SrMg2AgSi (I4mm)

SrMg2AgSi was built from BaMg2AuSi (I4mm) by replacing Au by Ag, then replacing Ba by Sr.

Method
PBEsol: plane-wave DFT (VASP), gave the structure
SevenNet-0: machine-learned potential, relaxed for itself
r2SCAN: meta-GGA DFT (VASP), relaxed for itself
optPBE-vdW: plane-wave DFT (VASP), relaxed for itself

Computing times, on virtual CPUs of a shared Intel Xeon server
Method | k-points | One run
PBEsol (VASP) | 9×9×9 | 55 s on 2 CPUs
optPBE-vdW (VASP) | 9×9×9 | 2.3 min on 2 CPUs
r2SCAN (VASP) | 9×9×9 | 2.7 min on 2 CPUs
SevenNet-0 | n/a | under 1 s on 1 CPU
One run is the wall time to compute the 5-atom cell from scratch, at fixed geometry with those k-points, plus any analysis of its bands, orbitals and charges, which differs between methods.

optPBE-vdW is a nonlocal van der Waals functional whose exchange was fitted to molecular dimers. The density of states is a broadened average over interpolated bands, and can be 20% or more from the value at the Fermi level itself.

Structure
The crystal is tetragonal, I4mm (No. 107), with a = 4.415 Å, c = 11.815 Å. Its sites are Mg 4b (0, 1/2, 0.2381); Si 2a (0, 0, 0.6016); Sr 2a (0, 0, 0.0025); Ag 2a (0, 0, 0.3883).

Properties
Property | Method and value
Formation energy (eV/atom) | PBEsol gives −0.318, SevenNet-0 gives −0.280, r2SCAN gives −0.329
Volume per atom (Å³) | PBEsol gives 23.03, SevenNet-0 gives 24.20, r2SCAN gives 23.53, optPBE-vdW gives 23.88
Bulk modulus (GPa) | SevenNet-0 gives 40
Density of states at E_F (states/eV per atom) | PBEsol gives 0.41, r2SCAN gives 0.39, optPBE-vdW gives 0.41

It has no band gap in PBEsol.

Stability
At 0 K, SevenNet-0 finds no imaginary vibration in a supercell of 80 atoms.